Relaxed structures: Sr2HfAlO6

One point defect at a time was put into Sr2HfAlO6: Al vacancy; Hf vacancy. The perfect cell has 40 atoms. Its lattice was held, and the atoms relaxed.

Sr2HfAlO6 (Fm-3m), relaxed in r2SCAN+D3(BJ)+SOC:
{"group": "Fm-3m", "cell": {"a": 7.88}, "sites": [["Al", "4a", 0, 0, 0], ["Hf", "4b", 0, 0, 0.5], ["O", "24e", 0, 0, 0.2396], ["Sr", "8c", 0.25, 0.25, 0.25]]}

A neutral Al vacancy in Sr2HfAlO6 (Fm-3m), 40-atom cell, relaxed in r2SCAN:
{"group": "Pm-3m", "cell": {"a": 7.905}, "sites": [["Al", "3c", 0, 0.5, 0.5], ["Hf", "1b", 0.5, 0.5, 0.5], ["Hf", "3d", 0, 0, 0.5], ["O", "6e", 0, 0, 0.2492], ["O", "6f", 0.2392, 0.5, 0.5], ["O", "12h", 0, 0.2609, 0.5], ["Sr", "8g", 0.2427, 0.2427, 0.2427]]}

A neutral Al vacancy in Sr2HfAlO6 (Fm-3m), 40-atom cell, relaxed in PBEsol:
{"group": "Pm-3m", "cell": {"a": 7.884}, "sites": [["Al", "3c", 0, 0.5, 0.5], ["Hf", "1b", 0.5, 0.5, 0.5], ["Hf", "3d", 0, 0, 0.5], ["O", "6e", 0, 0, 0.248], ["O", "6f", 0.2393, 0.5, 0.5], ["O", "12h", 0, 0.2606, 0.5], ["Sr", "8g", 0.2425, 0.2425, 0.2425]]}

A neutral Al vacancy in Sr2HfAlO6 (Fm-3m), 40-atom cell, relaxed in r2SCAN+D3(BJ)+SOC:
{"group": "Pm-3m", "cell": {"a": 7.88}, "sites": [["Al", "3c", 0, 0.5, 0.5], ["Hf", "1b", 0.5, 0.5, 0.5], ["Hf", "3d", 0, 0, 0.5], ["O", "6e", 0, 0, 0.2488], ["O", "6f", 0.2391, 0.5, 0.5], ["O", "12h", 0, 0.2609, 0.5], ["Sr", "8g", 0.243, 0.243, 0.243]]}

A neutral Hf vacancy in Sr2HfAlO6 (Fm-3m), 40-atom cell, relaxed in r2SCAN:
{"group": "Pm-3m", "cell": {"a": 7.905}, "sites": [["Al", "1a", 0, 0, 0], ["Al", "3c", 0, 0.5, 0.5], ["Hf", "3d", 0, 0, 0.5], ["O", "6e", 0, 0, 0.2389], ["O", "6f", 0.2309, 0.5, 0.5], ["O", "12h", 0, 0.2599, 0.5], ["Sr", "8g", 0.2675, 0.2675, 0.2675]]}

A neutral Hf vacancy in Sr2HfAlO6 (Fm-3m), 40-atom cell, relaxed in PBEsol:
{"group": "Pm-3m", "cell": {"a": 7.884}, "sites": [["Al", "1a", 0, 0, 0], ["Al", "3c", 0, 0.5, 0.5], ["Hf", "3d", 0, 0, 0.5], ["O", "6e", 0, 0, 0.2391], ["O", "6f", 0.2332, 0.5, 0.5], ["O", "12h", 0, 0.26, 0.5], ["Sr", "8g", 0.2682, 0.2682, 0.2682]]}

A neutral Hf vacancy in Sr2HfAlO6 (Fm-3m), 40-atom cell, relaxed in r2SCAN+D3(BJ)+SOC:
{"group": "Pm-3m", "cell": {"a": 7.88}, "sites": [["Al", "1a", 0, 0, 0], ["Al", "3c", 0, 0.5, 0.5], ["Hf", "3d", 0, 0, 0.5], ["O", "6e", 0, 0, 0.2389], ["O", "6f", 0.232, 0.5, 0.5], ["O", "12h", 0, 0.2601, 0.5], ["Sr", "8g", 0.2669, 0.2669, 0.2669]]}
